Relaxed structures: ScAlN2

The outermost plane of Al on both faces of a (11-20) film of ScAlN2 was replaced by B, Ga or In. The film has 24 atoms in its cell. They relaxed, at the in-plane lattice that an earlier step gave it.

A (11-20) film of ScAlN2, about 9 Å thick ({110} on the underlying cubic axes), relaxed in PBE (VASP):
24
Lattice="5.2471 0 0 -1.7815 4.987 0 0 0 20.6436" pbc="T T F"
Sc 2.624 0 6.438
N 0.684 1.31 6.534
N 2.782 3.677 6.534
Al -0.891 2.493 6.813
Al 0 0 7.829
N 3.516 1.174 7.926
Sc 1.733 2.493 7.903
N -0.05 3.813 7.926
Sc 2.624 0 9.559
N 0.752 1.25 9.578
N 2.713 3.737 9.578
Al -0.891 2.493 9.737
Al 0 0 10.907
N 3.604 1.244 11.066
Sc 1.733 2.493 11.084
N -0.138 3.743 11.066
Sc 2.624 0 12.741
N 0.841 1.32 12.717
N 2.625 3.667 12.717
Al -0.891 2.493 12.815
Al 0 0 13.83
N 3.672 1.184 14.11
N -0.207 3.803 14.11
Sc 1.733 2.493 14.206

A (11-20) film of ScAlN2, about 9 Å thick ({110} on the underlying cubic axes), with B for the outermost Al, relaxed in PBE (VASP):
24
Lattice="5.2471 0 0 -1.7815 4.987 0 0 0 20.7673" pbc="T T F"
Sc 2.624 0 6.531
N 0.288 1.552 6.688
N 3.177 3.435 6.688
B -0.891 2.493 7.067
Sc 1.733 2.493 7.943
Al 0 0 7.961
N 3.477 1.155 8.006
N -0.012 3.832 8.006
Sc 2.624 0 9.628
N 0.737 1.242 9.617
N 2.728 3.745 9.617
Al -0.891 2.493 9.782
Al 0 0 10.985
Sc 1.733 2.493 11.139
N 3.619 1.252 11.15
N -0.153 3.735 11.15
Sc 2.624 0 12.825
N 0.879 1.339 12.761
Al -0.891 2.493 12.806
N 2.586 3.648 12.761
B 0 0 13.7
N 4.068 0.941 14.079
N -0.602 4.046 14.079
Sc 1.733 2.493 14.237

A (11-20) film of ScAlN2, about 9 Å thick ({110} on the underlying cubic axes), with Ga for the outermost Al, relaxed in PBE (VASP):
24
Lattice="5.2471 0 0 -1.7815 4.987 0 0 0 20.7673" pbc="T T F"
Sc 2.624 0 6.522
N 0.769 1.234 6.586
N 2.697 3.753 6.586
Ga -0.891 2.493 6.749
Al 0 0 7.952
N 3.528 1.184 8.035
Sc 1.733 2.493 7.973
N -0.063 3.803 8.035
Sc 2.624 0 9.64
N 0.752 1.24 9.634
N 2.714 3.747 9.634
Al -0.891 2.493 9.749
Al 0 0 11.018
N 3.604 1.253 11.133
Sc 1.733 2.493 11.127
N -0.139 3.734 11.133
N 0.828 1.31 12.733
N 2.638 3.677 12.733
Sc 2.624 0 12.794
Al -0.891 2.493 12.816
Ga 0 0 14.018
N 3.588 1.26 14.181
Sc 1.733 2.493 14.245
N -0.122 3.727 14.181

A (11-20) film of ScAlN2, about 9 Å thick ({110} on the underlying cubic axes), with In for the outermost Al, relaxed in PBE (VASP):
24
Lattice="5.2471 0 0 -1.7815 4.987 0 0 0 20.7673" pbc="T T F"
In -0.891 2.493 6.428
Sc 2.624 0 6.586
N 0.856 1.163 6.561
N 2.609 3.824 6.561
Al 0 0 8.013
Sc 1.733 2.493 7.998
N 3.533 1.195 8.083
N -0.068 3.792 8.083
N 0.752 1.232 9.621
N 2.714 3.755 9.621
Sc 2.624 0 9.659
Al -0.891 2.493 9.684
Al 0 0 11.084
N 3.605 1.261 11.146
Sc 1.733 2.493 11.108
N -0.139 3.725 11.146
N 0.823 1.299 12.684
N 2.642 3.688 12.684
Sc 2.624 0 12.77
Al -0.891 2.493 12.754
N 3.5 1.331 14.206
Sc 1.733 2.493 14.182
N -0.034 3.656 14.206
In 0 0 14.339
